Sn8Te5S3 (Cm)

This crystal was built from SnS (Pnma) by replacing 62.5% of the S by Te in an ordered pattern.

How was it computed?
r2SCAN+rVV10: meta-GGA DFT (VASP), gave the structure
HSE06: hybrid DFT (VASP), at the r2SCAN+rVV10 geometry

Computing times, on virtual CPUs of a shared Intel Xeon server
Method | k-points | One run
r2SCAN+rVV10 (VASP) | 4×4×2 | not given
HLE17 (VASP) | 4×4×2 | not given
GLLB-SC (GPAW) | 4×4×2 | 4.3 min on 4 CPUs
HSE06 (VASP) | 3×3×1 | not given
One run is the wall time to compute the 16-atom cell from scratch, at fixed geometry with those k-points, plus any analysis of its bands, orbitals and charges, which differs between methods.

Spin-orbit coupling is left out of the properties listed below, though the crystal holds Te. The formation energy's elemental references include the S8 molecule.

Where are the atoms?
The crystal is monoclinic (Cm). Its primitive cell in POSCAR format:
Sn8Te5S3
1.0
0.01 4.2545 4.7374
0.01 -4.2545 4.7374
11.8658 0 0.0265
S Te Sn
3 5 8
Direct
0.1222 0.8722 0.3523
0.6206 0.3706 0.3478
0.8832 0.6332 0.8458
0.8705 0.1313 0.6382
0.3813 0.6205 0.6382
0.6233 0.8706 0.1425
0.1206 0.3733 0.1425
0.3616 0.1116 0.8503
0.156 0.906 0.1362
0.6527 0.4027 0.1309
0.8301 0.0437 0.8854
0.2937 0.5801 0.8854
0.7005 0.9524 0.386
0.2024 0.4505 0.386
0.3338 0.0838 0.6051
0.8472 0.5972 0.6275

What does the calculation predict?
Band gap (eV): r2SCAN+rVV10 gives 0.63, HSE06 gives 0.80
Formation energy (eV/atom): r2SCAN+rVV10 gives −0.346
Volume per atom (Å³): r2SCAN+rVV10 gives 29.89
Harmonic-mean electron mass (m_e): r2SCAN+rVV10 gives 0.182

In r2SCAN+rVV10 the gap is indirect; the valence edge is mainly Te p and Sn s; the conduction edge is mainly Sn p.

What is known of its stability?
Its r2SCAN+rVV10 energy of mixing from SnS and SnTe in the Pnma structure is +32 meV/atom.